Relaxed structures: Rb3K2AgSb2

In Rb3K2AgSb2, every Ag atom was replaced by Li, Au or Hg. Each began in the structure of Rb3K2AgSb2, and the atoms and the lattice relaxed within its symmetry.

Rb3K2AgSb2 (R-3m), relaxed in r2SCAN:
{"group": "R-3m", "cell": {"a": 6.099, "c": 29.302}, "sites": [["Ag", "3b", 0, 0, 0.5], ["K", "6c", 0, 0, 0.2843], ["Rb", "3a", 0, 0, 0], ["Rb", "6c", 0, 0, 0.1336], ["Sb", "6c", 0, 0, 0.4084]]}

Rb3K2AgSb2 (R-3m), relaxed in PBEsol:
{"group": "R-3m", "cell": {"a": 6.037, "c": 28.968}, "sites": [["Ag", "3b", 0, 0, 0.5], ["K", "6c", 0, 0, 0.2835], ["Rb", "3a", 0, 0, 0], ["Rb", "6c", 0, 0, 0.133], ["Sb", "6c", 0, 0, 0.4082]]}

Rb3K2AgSb2 (R-3m), relaxed in r2SCAN+SOC:
{"group": "R-3m", "cell": {"a": 6.099, "c": 29.296}, "sites": [["Ag", "3b", 0, 0, 0.5], ["K", "6c", 0, 0, 0.2842], ["Rb", "3a", 0, 0, 0], ["Rb", "6c", 0, 0, 0.1336], ["Sb", "6c", 0, 0, 0.4084]]}

Rb3K2LiSb2 (R-3m), relaxed in PBEsol:
{"group": "R-3m", "cell": {"a": 6.054, "c": 29.192}, "sites": [["K", "6c", 0, 0, 0.2843], ["Li", "3b", 0, 0, 0.5], ["Rb", "3a", 0, 0, 0], ["Rb", "6c", 0, 0, 0.1305], ["Sb", "6c", 0, 0, 0.4098]]}

Rb3K2LiSb2 (R-3m), relaxed in r2SCAN+SOC:
{"group": "R-3m", "cell": {"a": 6.123, "c": 29.405}, "sites": [["K", "6c", 0, 0, 0.2849], ["Li", "3b", 0, 0, 0.5], ["Rb", "3a", 0, 0, 0], ["Rb", "6c", 0, 0, 0.1312], ["Sb", "6c", 0, 0, 0.4104]]}

Rb3K2AuSb2 (R-3m), relaxed in PBEsol:
{"group": "R-3m", "cell": {"a": 6.017, "c": 28.806}, "sites": [["Au", "3b", 0, 0, 0.5], ["K", "6c", 0, 0, 0.2835], ["Rb", "3a", 0, 0, 0], ["Rb", "6c", 0, 0, 0.1347], ["Sb", "6c", 0, 0, 0.4081]]}

Rb3K2AuSb2 (R-3m), relaxed in r2SCAN+SOC:
{"group": "R-3m", "cell": {"a": 6.077, "c": 29.032}, "sites": [["Au", "3b", 0, 0, 0.5], ["K", "6c", 0, 0, 0.2842], ["Rb", "3a", 0, 0, 0], ["Rb", "6c", 0, 0, 0.1359], ["Sb", "6c", 0, 0, 0.4086]]}

Rb3K2AuSb2 (R-3m), relaxed in HSE06:
{"group": "R-3m", "cell": {"a": 6.11, "c": 29.235}, "sites": [["Au", "3b", 0, 0, 0.5], ["K", "6c", 0, 0, 0.2839], ["Rb", "3a", 0, 0, 0], ["Rb", "6c", 0, 0, 0.1338], ["Sb", "6c", 0, 0, 0.4089]]}

Rb3K2HgSb2 (R-3m), relaxed in PBEsol:
{"group": "R-3m", "cell": {"a": 6.095, "c": 30.492}, "sites": [["Hg", "3b", 0, 0, 0.5], ["K", "6c", 0, 0, 0.2811], ["Rb", "3a", 0, 0, 0], ["Rb", "6c", 0, 0, 0.1282], ["Sb", "6c", 0, 0, 0.4083]]}

Rb3K2HgSb2 (R-3m), relaxed in r2SCAN+SOC:
{"group": "R-3m", "cell": {"a": 6.15, "c": 30.636}, "sites": [["Hg", "3b", 0, 0, 0.5], ["K", "6c", 0, 0, 0.2817], ["Rb", "3a", 0, 0, 0], ["Rb", "6c", 0, 0, 0.1286], ["Sb", "6c", 0, 0, 0.4081]]}

Rb3K2HgSb2 (R-3m), relaxed in HSE06:
{"group": "R-3m", "cell": {"a": 6.19, "c": 31.466}, "sites": [["Hg", "3b", 0, 0, 0.5], ["K", "6c", 0, 0, 0.2799], ["Rb", "3a", 0, 0, 0], ["Rb", "6c", 0, 0, 0.1266], ["Sb", "6c", 0, 0, 0.4105]]}
